Relaxed structures: Mg3PdCu8

One point defect at a time was put into Mg3PdCu8: Mg vacancy (next to 12 Cu, 2 Mg and 2 Pd); Cu vacancy (6-fold site); Cu vacancy (12-fold site). The perfect cell has 24 atoms. Its lattice was held, and the atoms relaxed.

A neutral Mg vacancy (next to 12 Cu, 2 Mg and 2 Pd) in Mg3PdCu8 (P-4m2), 24-atom cell, relaxed in PBEsol (VASP):
{"group": "Fmm2", "cell": {"a": 9.658, "b": 9.658, "c": 13.875}, "sites": [["Cu", "8c", 0, 0.1228, 0.81], ["Cu", "8c", 0, 0.126, 0.312], ["Cu", "8d", 0.1241, 0, 0.9364], ["Cu", "8d", 0.1287, 0, 0.4337], ["Cu", "16e", 0.1258, 0.2483, 0.6877], ["Cu", "16e", 0.2467, 0.1241, 0.063], ["Mg", "4a", 0, 0, 0.1338], ["Mg", "8b", 0.25, 0.25, 0.3658], ["Mg", "8c", 0, 0.2343, 0.507], ["Pd", "8d", 0.2498, 0, 0.2496]]}

A neutral Cu vacancy (6-fold site) in Mg3PdCu8 (P-4m2), 24-atom cell, relaxed in PBEsol (VASP) (doubtful: the result may have an error that comes from the set-up or the analysis):
23
Lattice="-4.8288 0 -4.8288 -4.8288 0 4.8288 4.8288 6.9374 0" pbc="T T T"
Cu -2.414 2.608 -3.646
Cu 0 6.066 -3.616
Mg -4.803 1.598 -2.403
Cu -3.627 4.328 -2.406
Cu -1.202 4.328 -2.406
Pd -2.414 6.912 -2.394
Pd 2.414 6.926 -2.404
Cu -2.414 2.588 -1.185
Cu 0.015 6.076 -1.204
Cu -8.459 0.885 -0.008
Cu -6.027 0.885 -0.008
Mg -4.834 3.468 -0.007
Mg 0.005 3.468 -0.007
Mg 2.414 5.346 -0.001
Mg -2.414 5.37 -0.017
Cu -3.601 0.906 0.066
Cu -1.228 0.906 0.066
Cu 0 6.066 1.213
Mg -4.854 1.598 2.425
Cu -3.601 4.326 2.392
Cu -1.228 4.326 2.392
Cu -2.414 2.536 3.494
Cu -0.015 6.076 3.625

A neutral Cu vacancy (12-fold site) in Mg3PdCu8 (P-4m2), 24-atom cell, relaxed in PBEsol (VASP):
23
Lattice="-4.8288 0 -4.8288 -4.8288 0 4.8288 4.8288 6.9374 0" pbc="T T T"
Cu -2.376 2.55 -3.63
Cu 0.014 6.08 -3.613
Mg -4.842 1.597 -2.412
Cu -3.607 4.349 -2.43
Cu -1.205 4.331 -2.42
Pd 2.389 6.927 -2.361
Cu -2.427 2.578 -1.22
Cu -0.05 6.1 -1.199
Cu -8.377 0.851 0
Cu -3.674 0.879 0
Cu -1.203 0.867 0
Mg -4.808 3.498 0
Mg 0.001 3.464 0
Mg 2.405 5.347 0
Mg -2.386 5.392 0
Cu -2.427 2.578 1.22
Cu -0.05 6.1 1.199
Mg -4.842 1.597 2.412
Cu -3.607 4.349 2.43
Cu -1.205 4.331 2.42
Pd 2.389 6.927 2.361
Cu -2.376 2.55 3.63
Cu 0.014 6.08 3.613
